Relaxed structures from a DFT study of Mo on B's site in BN (F-43m)

They can include metastable forms and reference structures, such as a clean host or a free molecule. Learned potentials proposed many of the starting structures, and made any amorphous part.

A periodic cell (B63MoN64, charge -2, atomic moments summing to 2.2 μB), relaxed in r2SCAN:
128
Lattice="-7.2194 0 7.2194 0 7.2194 7.2194 -7.2194 7.2194 0" pbc="T T T"
B -1.802 3.609 1.811
B -3.609 5.416 1.812
N -2.71 2.704 2.712
N -4.514 4.509 2.712
N -6.322 6.316 2.715
N -8.122 8.116 2.715
B -5.419 1.8 3.619
B -3.612 3.606 3.617
B -5.424 5.418 3.61
B -1.805 5.413 3.622
B -7.222 7.216 3.608
B -3.622 7.226 3.604
B -9.021 9.014 3.609
B -5.414 9.023 3.609
B -7.212 10.816 3.604
N -4.515 2.703 4.519
N -6.32 4.513 4.512
N -2.709 4.509 4.52
N -8.126 6.313 4.514
N -4.518 6.314 4.512
N -9.925 8.118 4.511
N -6.319 8.119 4.514
N -8.124 9.919 4.512
B -7.263 1.864 5.4
B -5.422 3.612 5.428
B -7.223 5.41 5.415
B -3.618 5.415 5.428
B -12.573 7.176 5.399
B -9.028 7.215 5.415
B -5.417 7.217 5.415
B -1.875 7.259 5.397
B -10.825 9.016 5.428
B -7.221 9.022 5.416
B -3.625 9.034 5.412
B -9.022 10.819 5.428
B -5.404 10.814 5.412
B -7.179 12.563 5.399
N -6.328 2.729 6.32
N -8.129 4.514 6.317
N -4.517 4.51 6.318
N -9.924 6.308 6.316
N -6.321 6.315 6.319
N -2.734 6.322 6.32
N -11.708 8.11 6.32
N -8.123 8.117 6.319
N -4.52 8.123 6.317
N -9.927 9.921 6.319
N -6.314 9.918 6.316
N -8.116 11.702 6.321
B -7.224 3.611 7.225
B -9.029 5.409 7.224
B -5.415 5.409 7.223
B -10.827 7.213 7.225
B -7.222 7.216 7.224
B -3.617 7.218 7.226
B -12.645 9.012 7.244
B -9.028 9.022 7.224
B -5.415 9.023 7.224
B -10.832 10.825 7.229
B -7.219 10.821 7.226
B -3.612 10.825 7.218
B -9.02 12.637 7.246
N -8.126 2.717 8.124
N -9.927 4.51 8.13
N -6.32 4.513 8.127
N -11.721 6.312 8.125
N -8.123 6.314 8.125
N -4.52 6.314 8.126
N -9.925 8.118 8.127
N -6.32 8.117 8.125
N -2.723 8.12 8.125
N -11.709 9.948 8.117
N -8.124 9.919 8.127
N -4.516 9.921 8.13
N -9.956 11.702 8.118
N -6.318 11.715 8.125
N -13.389 8.268 8.295
N -8.277 13.381 8.295
B -7.221 5.41 9.034
B -12.632 7.242 9.044
B -9.028 7.216 9.034
B -5.416 7.216 9.034
B -14.414 9.025 9.044
B -10.833 9.027 9.027
B -7.223 9.022 9.034
B -3.615 9.016 9.03
B -12.63 10.824 9.027
B -9.034 10.827 9.027
B -5.422 10.823 9.031
B -10.83 12.624 9.027
B -7.25 12.626 9.043
B -9.032 14.408 9.044
N -8.125 4.511 9.933
N -9.926 6.312 9.933
N -6.318 6.312 9.93
N -11.711 8.118 9.949
N -8.126 8.119 9.93
N -4.516 8.12 9.932
N -13.538 9.946 9.949
N -9.932 9.926 9.922
N -6.319 9.922 9.932
N -11.732 11.726 9.921
N -8.125 11.705 9.95
N -9.953 13.532 9.95
B -7.221 7.217 10.841
B -9.037 9.031 10.818
B -10.832 10.826 10.826
B -7.232 10.834 10.824
B -12.626 12.62 10.819
B -9.03 12.627 10.828
B -10.823 14.426 10.824
N -8.116 6.322 11.747
N -9.973 8.124 11.689
N -6.326 8.112 11.741
N -11.736 9.922 11.726
N -8.13 9.966 11.689
N -13.534 11.685 11.689
N -9.928 11.729 11.726
N -11.692 13.528 11.689
B -9.04 10.838 12.631
B -10.82 12.617 12.631
N -8.392 8.383 13.339
N -13.272 13.265 13.337
N -9.98 9.974 13.541
N -11.683 11.678 13.542
Mo -7.22 7.221 14.197
B -9.078 9.071 14.425
B -12.586 12.579 14.426

A periodic cell (B63MoN64, charge -2, atomic moments summing to 3.8 μB), relaxed in r2SCAN:
128
Lattice="-7.2194 0 7.2194 0 7.2194 7.2194 -7.2194 7.2194 0" pbc="T T T"
Mo -7.221 7.216 0.007
N -2.709 2.703 2.704
N -4.516 4.509 2.704
N -6.322 6.315 2.721
N -8.122 8.117 2.72
B -3.612 3.606 3.61
B -5.422 5.416 3.611
B -7.222 7.216 3.612
B -3.613 7.223 3.611
B -9.022 9.016 3.612
B -7.214 10.825 3.612
N -4.515 2.703 4.511
N -6.318 4.51 4.512
N -2.709 4.509 4.511
N -8.126 6.311 4.514
N -4.516 6.312 4.512
N -9.928 8.12 4.512
N -6.317 8.121 4.514
N -8.126 9.922 4.512
B -5.422 3.607 5.42
B -7.223 5.409 5.413
B -3.614 5.415 5.421
B -9.029 7.215 5.413
B -5.415 7.217 5.413
B -10.83 9.016 5.42
B -7.221 9.023 5.413
B -9.023 10.824 5.42
N -6.321 2.719 6.317
N -8.127 4.511 6.314
N -4.516 4.509 6.314
N -9.927 6.311 6.314
N -6.32 6.314 6.316
N -2.725 6.314 6.317
N -11.719 8.117 6.317
N -8.124 8.118 6.316
N -4.517 8.121 6.314
N -9.928 9.922 6.314
N -6.317 9.92 6.314
N -8.123 11.712 6.317
B -7.222 3.607 7.22
B -9.029 5.409 7.219
B -5.414 5.408 7.221
B -10.83 7.216 7.22
B -7.222 7.216 7.22
B -3.613 7.216 7.22
B -12.61 9.047 7.248
B -9.03 9.023 7.221
B -5.415 9.022 7.219
B -10.832 10.826 7.226
B -7.222 10.825 7.22
B -9.053 12.604 7.248
N -8.122 2.718 8.118
N -9.928 4.51 8.122
N -6.317 4.511 8.123
N -11.72 6.316 8.118
N -8.124 6.314 8.12
N -4.518 6.311 8.123
N -9.927 8.121 8.123
N -6.32 8.118 8.12
N -2.724 8.116 8.118
N -8.127 9.92 8.123
N -4.516 9.922 8.122
N -11.697 9.96 8.12
N -9.966 11.692 8.12
N -6.322 11.713 8.118
N -13.322 8.336 8.338
N -8.342 13.315 8.338
B -9.022 3.608 9.02
B -10.83 5.416 9.02
B -7.22 5.409 9.027
B -12.612 7.244 9.05
B -9.029 7.217 9.027
B -5.415 7.214 9.027
B -14.413 9.045 9.049
B -10.828 9.028 9.033
B -7.224 9.023 9.027
B -3.614 9.015 9.02
B -12.629 10.829 9.033
B -9.034 10.822 9.033
B -5.422 10.824 9.021
B -10.836 12.623 9.033
B -7.25 12.606 9.05
B -9.051 14.407 9.05
N -8.126 4.509 9.924
N -9.928 6.312 9.924
N -6.317 6.311 9.923
N -8.127 8.121 9.923
N -4.516 8.12 9.924
N -9.929 9.924 9.927
N -6.318 9.922 9.924
N -11.734 11.728 9.927
N -11.697 8.117 9.963
N -13.54 9.961 9.963
N -8.123 11.691 9.963
N -9.967 13.534 9.963
B -9.022 5.415 10.828
B -7.222 7.216 10.829
B -12.63 9.028 10.834
B -9.034 9.028 10.826
B -5.422 9.016 10.828
B -10.832 10.825 10.831
B -7.229 10.826 10.831
B -12.63 12.623 10.826
B -9.034 12.623 10.834
B -10.831 14.428 10.831
N -8.123 6.315 11.714
N -9.965 8.116 11.695
N -6.321 8.117 11.714
N -11.734 9.924 11.731
N -8.123 9.959 11.694
N -13.541 11.692 11.694
N -9.93 11.727 11.731
N -11.698 13.534 11.694
B -9.051 7.245 12.611
B -10.835 9.028 12.628
B -7.252 9.045 12.611
B -12.63 10.822 12.628
B -9.034 10.829 12.629
B -14.412 12.607 12.611
B -10.828 12.623 12.628
B -12.612 14.406 12.61
N -8.338 8.332 13.32
N -13.325 13.319 13.32
N -9.966 9.96 13.537
N -11.697 11.691 13.537
B -9.048 9.042 14.409
B -10.832 10.825 14.43
B -12.615 12.609 14.409

A periodic cell (B63MoN64, atomic moments summing to 0.9 μB), relaxed in r2SCAN:
128
Lattice="-7.2194 0 7.2194 0 7.2194 7.2194 -7.2194 7.2194 0" pbc="T T T"
B -1.808 3.603 1.808
B -3.608 5.408 1.806
N -2.708 2.7 2.706
N -4.514 4.507 2.705
N -6.316 6.318 2.705
N -8.116 8.115 2.711
B -3.612 3.604 3.61
B -5.415 5.409 3.612
B -1.806 5.409 3.608
B -7.218 7.214 3.613
B -3.608 7.218 3.611
B -9.025 9.019 3.614
B -5.406 9.03 3.628
B -7.217 10.834 3.619
N -4.514 2.7 4.511
N -6.316 4.508 4.511
N -2.708 4.506 4.51
N -8.121 6.313 4.513
N -4.514 6.311 4.51
N -9.925 8.119 4.511
N -6.316 8.12 4.513
N -8.123 9.923 4.512
B -5.412 3.605 5.412
B -10.821 5.409 5.41
B -7.219 5.41 5.415
B -3.613 5.409 5.413
B -9.024 7.217 5.416
B -5.416 7.215 5.415
B -10.825 9.019 5.414
B -7.22 9.021 5.416
B -3.628 9.029 5.407
B -9.023 10.824 5.416
B -5.412 10.822 5.412
N -6.322 2.691 6.321
N -8.122 4.507 6.316
N -4.513 4.508 6.313
N -9.925 6.313 6.317
N -6.318 6.313 6.316
N -2.711 6.316 6.313
N -11.726 8.115 6.321
N -8.122 8.118 6.317
N -4.516 8.119 6.313
N -9.925 9.924 6.313
N -6.318 9.923 6.314
N -8.12 11.723 6.317
Mo -7.208 0.144 7.234
B -7.219 3.601 7.22
B -9.024 5.41 7.221
B -5.415 5.41 7.218
B -10.827 7.215 7.221
B -7.22 7.216 7.219
B -3.614 7.214 7.218
B -9.024 9.022 7.219
B -5.417 9.022 7.219
B -10.821 10.834 7.222
B -7.221 10.825 7.22
B -3.619 10.833 7.215
B -9.049 12.593 7.241
B -12.561 9.073 7.252
N -8.116 2.69 8.114
N -9.926 4.506 8.121
N -6.317 4.507 8.12
N -11.73 6.316 8.122
N -8.122 6.313 8.12
N -4.516 6.312 8.119
N -9.925 8.12 8.123
N -6.319 8.118 8.119
N -2.715 8.115 8.114
N -8.124 9.923 8.12
N -4.515 9.923 8.12
N -11.689 9.965 8.127
N -9.95 11.708 8.122
N -6.32 11.724 8.117
N -13.316 8.317 8.341
N -8.275 13.372 8.269
B -7.222 5.41 9.024
B -9.025 7.215 9.024
B -5.416 7.216 9.023
B -10.812 9.03 9.033
B -7.22 9.022 9.023
B -3.615 9.019 9.024
B -12.626 10.842 9.033
B -9.027 10.823 9.027
B -5.417 10.823 9.022
B -10.837 12.629 9.029
B -7.245 12.591 9.048
B -12.568 7.237 9.09
B -14.407 9.074 9.1
B -9.06 14.399 9.057
N -8.125 4.507 9.924
N -9.927 6.31 9.924
N -6.319 6.312 9.922
N -8.125 8.119 9.922
N -4.514 8.12 9.923
N -9.926 9.929 9.924
N -6.317 9.923 9.923
N -11.731 11.732 9.926
N -8.124 11.708 9.948
N -11.691 8.123 9.966
N -13.531 9.965 9.969
N -9.958 13.532 9.955
B -5.411 5.409 10.821
B -7.221 7.214 10.825
B -9.033 9.03 10.812
B -5.416 9.018 10.824
B -10.83 10.831 10.829
B -7.223 10.833 10.821
B -9.029 12.63 10.836
B -10.83 14.433 10.83
N -8.124 6.316 11.727
N -9.964 8.125 11.692
N -6.324 8.115 11.723
N -11.733 9.929 11.731
N -8.129 9.963 11.689
N -13.534 11.708 11.707
N -9.928 11.731 11.728
N -11.703 13.53 11.701
B -9.088 7.235 12.572
B -7.255 9.07 12.562
B -9.033 10.843 12.626
B -14.416 12.589 12.607
B -12.601 14.397 12.599
N -8.339 8.309 13.318
N -13.386 13.366 13.379
N -9.969 9.963 13.529
N -11.708 11.708 13.532
B -9.099 9.07 14.404
B -12.608 12.588 14.412

A periodic cell (B63MoN64, charge +2, atomic moments summing to 0.9 μB), relaxed in r2SCAN:
128
Lattice="-7.2194 0 7.2194 0 7.2194 7.2194 -7.2194 7.2194 0" pbc="T T T"
B -1.865 1.862 0.013
B -3.61 3.609 0.011
B -5.355 5.356 0.012
Mo -7.217 7.22 0.036
B -3.619 1.813 1.813
B -5.407 3.601 1.813
B -1.814 3.616 1.813
B -3.601 5.405 1.812
B -7.219 5.343 1.88
B -9.098 7.219 1.88
B -5.343 7.22 1.879
B -7.22 9.093 1.879
N -2.709 2.707 2.707
N -4.512 4.511 2.706
N -6.317 6.316 2.712
N -8.122 8.121 2.712
B -3.612 0.007 3.611
B -5.405 1.814 3.593
B -1.814 1.813 3.622
B -7.212 3.607 3.611
B -3.611 3.609 3.61
B -0.009 3.611 3.611
B -9.03 5.409 3.629
B -5.407 5.404 3.622
B -1.815 5.404 3.593
B -7.22 7.218 3.629
B -3.608 7.21 3.612
B -5.41 9.028 3.628
N -4.511 2.707 4.508
N -6.316 4.511 4.514
N -2.709 4.509 4.508
N -8.124 6.315 4.512
N -4.515 6.314 4.513
N -9.926 8.123 4.513
N -6.316 8.123 4.512
N -8.124 9.925 4.513
B -1.868 7.207 5.34
B -3.6 1.813 5.407
B -9.025 3.621 5.41
B -5.405 3.618 5.407
B -1.814 3.6 5.406
B -10.817 5.414 5.41
B -7.219 5.417 5.419
B -3.62 5.405 5.406
B -9.021 7.22 5.419
B -5.419 7.217 5.419
B -7.221 9.02 5.42
B -3.623 9.023 5.41
B -5.415 10.816 5.41
N -6.317 2.705 6.314
N -8.122 4.508 6.314
N -4.514 4.512 6.314
N -9.929 6.316 6.314
N -6.317 6.315 6.316
N -2.71 6.314 6.314
N -11.73 8.122 6.313
N -8.123 8.121 6.316
N -4.512 8.121 6.314
N -9.925 9.925 6.314
N -6.318 9.929 6.314
N -8.122 11.732 6.314
B -5.351 1.865 7.214
B -7.217 3.62 7.217
B -3.61 3.609 7.213
B -9.021 5.417 7.218
B -5.418 5.416 7.219
B -1.869 5.352 7.213
B -10.817 7.221 7.217
B -7.22 7.218 7.219
B -3.624 7.216 7.217
B -9.022 9.021 7.219
B -5.42 9.02 7.218
B -7.222 10.817 7.218
N -8.118 2.703 8.119
N -9.925 4.512 8.12
N -6.316 4.508 8.12
N -11.731 6.319 8.121
N -8.123 6.315 8.118
N -4.511 6.315 8.12
N -9.929 8.122 8.12
N -6.317 8.122 8.118
N -2.709 8.118 8.12
N -11.708 9.949 8.123
N -8.124 9.928 8.12
N -4.515 9.925 8.119
N -9.95 11.708 8.123
N -6.321 11.734 8.119
N -13.377 8.271 8.292
N -8.285 13.382 8.296
B -5.411 3.623 9.03
B -7.22 5.416 9.018
B -3.626 5.409 9.03
B -9.022 7.218 9.018
B -5.418 7.219 9.018
B -10.815 9.027 9.03
B -7.219 9.021 9.018
B -9.029 10.813 9.03
N -8.124 4.511 9.918
N -9.927 6.313 9.919
N -6.316 6.315 9.921
N -8.123 8.122 9.921
N -4.513 8.123 9.918
N -9.927 9.925 9.926
N -6.316 9.927 9.918
N -11.733 11.731 9.926
N -11.701 8.122 9.958
N -13.536 9.954 9.955
N -8.125 11.703 9.955
N -9.957 13.533 9.957
B -5.412 5.411 10.814
B -7.22 7.218 10.808
B -9.027 9.026 10.813
B -10.83 10.828 10.83
N -8.128 6.31 11.712
N -9.95 8.121 11.703
N -6.311 8.128 11.712
N -11.731 9.927 11.733
N -8.122 9.948 11.705
N -13.537 11.709 11.705
N -9.929 11.729 11.733
N -11.708 13.536 11.703
B -7.231 5.353 12.56
B -5.352 7.229 12.559
B -7.209 9.084 12.56
N -8.249 8.238 13.356
N -13.411 13.419 13.357
N -9.943 9.941 13.532
N -11.716 11.715 13.532

A periodic cell (B139MoN140, charge +3), relaxed in r2SCAN:
280
Lattice="0 -10.829 -7.2194 10.829 7.2194 0 7.2194 0 10.829" pbc="T T T"
N 2.736 -8.094 -6.315
N 1.04 -9.79 -6.182
N 9.784 -4.65 -6.182
B 3.636 -9.017 -5.407
B 1.813 -7.193 -5.408
B 5.413 -7.218 -5.414
B 7.191 -5.419 -5.407
B 8.935 -3.578 -5.328
B 10.798 -1.717 -5.327
N 2.735 -9.924 -4.484
N 0.904 -8.094 -4.484
N 4.516 -8.12 -4.508
N 2.71 -6.313 -4.509
N 6.311 -6.317 -4.509
N 4.511 -4.509 -4.511
N 8.092 -4.513 -4.485
N 6.309 -2.702 -4.506
N 9.92 -2.701 -4.502
B 1.811 -9.017 -3.583
B 3.612 -7.217 -3.606
B 7.218 -7.221 -3.608
B 1.804 -5.415 -3.608
B 5.408 -5.412 -3.606
B 9.017 -5.418 -3.584
B 3.61 -3.611 -3.61
B 7.193 -3.599 -3.584
B 10.827 -3.608 -3.583
B 5.41 -1.8 -3.605
B 9.002 -1.784 -3.582
B 10.819 0.024 -3.582
N 2.709 -8.119 -2.702
N 6.319 -8.122 -2.707
N 4.511 -6.317 -2.707
N 8.12 -6.316 -2.705
N 2.709 -4.517 -2.706
N 6.309 -4.508 -2.701
N 9.925 -4.509 -2.706
N 4.513 -2.709 -2.705
N 8.114 -2.701 -2.7
N 11.729 -2.705 -2.706
N 6.311 -0.9 -2.703
N 9.92 -0.896 -2.7
N 8.115 0.902 -2.704
N 11.73 0.909 -2.697
B 3.611 -9.025 -1.805
B 5.417 -7.217 -1.81
B 3.613 -5.42 -1.802
B 7.219 -5.407 -1.804
B 10.832 -5.414 -1.801
B 1.811 -3.637 -1.808
B 5.414 -3.61 -1.797
B 9.021 -3.602 -1.796
B 12.632 -3.613 -1.803
B 3.633 -1.812 -1.808
B 7.212 -1.799 -1.793
B 10.824 -1.8 -1.795
B 5.418 0.003 -1.804
B 9.015 0.004 -1.794
B 12.633 0.002 -1.797
B 7.211 1.8 -1.806
B 10.823 1.801 -1.799
N 1.035 -1.037 -1.037
N 4.512 -8.12 -0.906
N 8.127 -8.117 -0.909
N 2.708 -6.318 -0.899
N 6.321 -6.312 -0.909
N 9.929 -6.313 -0.908
N 4.517 -4.52 -0.898
N 8.122 -4.507 -0.904
N 11.731 -4.511 -0.906
N 2.733 -2.736 -0.9
N 6.314 -2.707 -0.897
N 9.925 -2.703 -0.901
N 13.53 -2.708 -0.91
N 4.512 -0.904 -0.899
N 8.117 -0.9 -0.897
N 11.729 -0.901 -0.901
N 6.313 0.902 -0.9
N 9.923 0.904 -0.898
N 8.114 2.702 -0.903
N 11.731 2.705 -0.897
N 9.92 4.501 -0.905
B 5.41 -9.018 -0.026
B 3.609 -7.219 -0.001
B 7.231 -7.194 -0.026
B 5.422 -5.415 0
B 9.03 -5.403 -0.006
B 12.629 -5.417 -0.007
B 3.635 -3.636 0.013
B 7.222 -3.607 0.004
B 10.828 -3.605 -0.001
B 14.415 -3.619 -0.026
B 1.89 -1.893 0.035
B 5.423 -1.808 0.008
B 9.022 -1.802 0.005
B 12.627 -1.804 -0.003
Mo 0.002 0 0
B 3.636 -0.002 0.002
B 7.218 -0.001 0.005
B 10.825 -0.002 0.004
B 5.416 1.803 -0.002
B 9.017 1.796 0.001
B 12.636 1.795 0.006
B 7.192 3.586 -0.008
B 10.827 3.581 0.003
B 8.935 5.328 -0.029
N 6.318 -8.096 0.874
N 4.514 -6.316 0.902
N 8.129 -6.311 0.895
N 11.732 -6.314 0.896
N 2.712 -4.519 0.909
N 6.322 -4.515 0.903
N 9.929 -4.507 0.898
N 13.531 -4.514 0.895
N 4.519 -2.715 0.91
N 8.123 -2.707 0.904
N 11.732 -2.705 0.901
N 15.315 -2.706 0.874
N 2.717 -0.91 0.91
N 6.317 -0.904 0.907
N 9.926 -0.901 0.905
N 13.532 -0.901 0.9
N 4.512 0.9 0.905
N 8.119 0.902 0.905
N 11.73 0.901 0.905
N 6.308 2.701 0.903
N 9.924 2.704 0.905
N 8.091 4.485 0.906
N 11.735 4.501 0.91
B 7.254 -8.94 1.718
B 16.159 -3.642 1.717
B 5.412 -7.196 1.798
B 9.045 -7.192 1.784
B 7.227 -5.407 1.802
B 10.833 -5.404 1.796
B 5.426 -3.617 1.811
B 9.027 -3.605 1.804
B 12.625 -3.609 1.799
B 3.638 -1.826 1.826
B 7.224 -1.807 1.808
B 10.827 -1.804 1.804
B 14.413 -1.799 1.796
B 5.424 -0.005 1.81
B 9.023 -0.002 1.806
B 12.628 -0.001 1.807
B 7.216 1.798 1.806
B 10.829 1.795 1.809
B 14.443 1.8 1.811
B 9.014 3.582 1.812
B 12.652 3.582 1.826
B 1.892 -0.031 1.892
B 10.858 5.328 1.891
N 6.185 -9.796 2.571
N 8.129 -8.112 2.701
N 6.32 -6.317 2.706
N 9.933 -6.309 2.702
N 4.516 -4.518 2.71
N 8.125 -4.512 2.706
N 11.733 -4.508 2.704
N 15.33 -4.516 2.701
N 6.321 -2.712 2.71
N 9.928 -2.706 2.707
N 13.534 -2.705 2.705
N 4.519 -0.909 2.715
N 8.123 -0.903 2.709
N 11.731 -0.902 2.708
N 15.317 -0.878 2.704
N 6.317 0.9 2.71
N 9.927 0.902 2.708
N 13.532 0.905 2.709
N 8.118 2.703 2.71
N 11.733 2.702 2.713
N 9.921 4.487 2.734
N 13.543 4.503 2.714
N 11.735 6.313 2.717
B 9.111 -8.938 3.58
B 7.222 -7.194 3.608
B 10.853 -7.193 3.601
B 5.415 -5.412 3.613
B 9.029 -5.405 3.605
B 12.629 -5.409 3.604
B 7.224 -3.611 3.61
B 10.827 -3.606 3.606
B 14.41 -3.608 3.608
B 5.425 -1.814 3.614
B 9.025 -1.806 3.608
B 12.624 -1.801 3.611
B 16.157 -1.719 3.642
B 3.637 -0.009 3.634
B 7.223 -0.004 3.608
B 10.828 -0.001 3.609
B 14.415 0.022 3.618
B 5.422 1.803 3.612
B 9.025 1.799 3.61
B 12.633 1.801 3.616
B 10.836 3.587 3.632
B 14.448 3.598 3.618
B 12.653 5.394 3.633
N 8.123 -6.317 4.51
N 11.738 -6.308 4.511
N 6.318 -4.516 4.512
N 9.928 -4.512 4.51
N 13.534 -4.508 4.512
N 4.515 -2.714 4.513
N 8.124 -2.71 4.513
N 11.73 -2.706 4.512
N 15.329 -2.701 4.516
N 6.321 -0.906 4.514
N 9.927 -0.902 4.512
N 13.531 -0.898 4.514
N 17.141 -0.893 4.517
N 4.521 0.901 4.52
N 8.123 0.901 4.511
N 11.731 0.902 4.513
N 15.337 0.905 4.515
N 9.928 2.703 4.516
N 13.537 2.704 4.514
N 11.734 4.508 4.515
N 13.541 6.312 4.515
B 7.216 -5.414 5.413
B 10.831 -5.407 5.414
B 5.412 -3.618 5.41
B 9.025 -3.613 5.408
B 12.624 -3.604 5.417
B 7.22 -1.812 5.407
B 10.829 -1.804 5.409
B 14.411 -1.785 5.434
B 5.42 -0.006 5.411
B 9.028 0 5.405
B 12.63 0.005 5.415
B 16.223 0.024 5.434
B 7.225 1.806 5.406
B 10.834 1.805 5.411
B 14.434 1.807 5.419
B 9.03 3.613 5.411
B 12.638 3.605 5.417
B 14.44 5.404 5.413
N 8.121 -4.521 6.311
N 6.315 -2.715 6.312
N 9.928 -2.711 6.313
N 8.124 -0.905 6.315
N 11.735 -0.901 6.313
N 15.332 -0.896 6.324
N 6.321 0.902 6.316
N 9.931 0.904 6.312
N 13.533 0.904 6.318
N 17.141 0.905 6.322
N 11.733 2.708 6.314
N 15.338 2.705 6.317
N 13.536 4.509 6.315
N 15.339 6.311 6.312
B 7.21 -3.637 7.196
B 9.031 -1.814 7.194
B 7.222 -0.002 7.191
B 10.851 0.007 7.196
B 14.427 0.008 7.229
B 9.044 1.823 7.192
B 12.636 1.809 7.215
B 16.233 1.803 7.222
B 10.837 3.618 7.209
B 14.431 3.602 7.212
B 16.227 5.393 7.194
N 8.123 -2.737 8.097
N 6.313 -0.91 8.111
N 9.953 -0.906 8.097
N 8.129 0.907 8.11
N 11.734 0.905 8.118
N 9.933 2.714 8.113
N 13.534 2.707 8.119
N 17.14 2.702 8.121
N 15.335 4.506 8.116
B 7.187 -1.893 8.939
B 9.109 0.03 8.939
B 10.853 1.824 9.005
B 12.632 3.611 9.014
B 16.222 3.584 9.008
B 14.413 5.397 9.004
N 9.937 0.907 9.922
N 11.734 2.712 9.922
N 13.531 4.51 9.922
